Crystal record: LaAl2SiSn (P3m1)

This crystal was built from SrAl2SiSn (P3m1) by replacing Sr by La.

We optimised the atoms and lattice with plane-wave r2SCAN, keeping the symmetry. For comparison we relaxed it with the hybrid HSE06.

Computing times, on virtual CPUs of a shared AMD EPYC server
Method | k-points | One run
r2SCAN | 10×10×5 | 56 s on 1 CPU
r2SCAN+SOC | 10×10×5 | 86 s on 1 CPU
HSE06 | 8×8×4 | 75 s on 2 CPUs
One run is the wall time to compute the 5-atom cell from scratch, at fixed geometry with those k-points, plus any analysis of its bands, orbitals and charges, which differs between methods.

The plasma energy is the unscreened one, from the bands' slopes on the Fermi surface, which was sampled on a fine grid of its own, and not on the k-mesh. It is not the plasmon's energy, which is shifted by transitions between bands. Among metals that have been measured, Drude fits to optical data mostly come within 10% of such values for simple and noble metals. They are up to about 40% lower for transition metals and their compounds, and lower still for strongly correlated ones. The mean over directions is a root mean square, and can be far from the value in any one direction: here the values in the basal plane and along c differ by a factor of up to 3.3. The resistivity is only the part that phonons cause in a perfect, ordered crystal, by the Boltzmann equation with harmonic phonons and no thermal expansion. In tests, half of 74 compounds measured 1.1 to 2 times r2SCAN's value, or 1.2 to 2.1 times PBEsol's, in part from their defects. A quarter measured more, carbides often several times as much, and a few about a third less than was computed. The mean over directions is the inverse of the mean conductivity, and is near a polycrystal's value. HSE06 tends to make a metal's bands too wide and its moments too large, so a GGA is often nearer to measurement.

The crystal is trigonal (P3m1). Its primitive cell in POSCAR format:
LaAl2SiSn
1.0
4.4279 0 0
-2.214 3.8347 0
0 0 7.2077
Al Si La Sn
2 1 1 1
Direct
0.3333 0.6667 0.3291
0.6667 0.3333 0.6013
0.6667 0.3333 0.2568
0 0 0.0032
0.3333 0.6667 0.7167

Formation energy (eV/atom): r2SCAN gives −0.380, HSE06 gives −0.383
Volume per atom (Å³): r2SCAN gives 24.48, HSE06 gives 24.28
Resistivity from phonons at 300 K (mean over directions), in μΩ cm: r2SCAN gives 38.1
Drude plasma energy (mean over directions), in eV: r2SCAN gives 4.01

It has no band gap in r2SCAN. It has none in HSE06 either.

At 0 K, r2SCAN finds no imaginary vibration in a supercell of 160 atoms.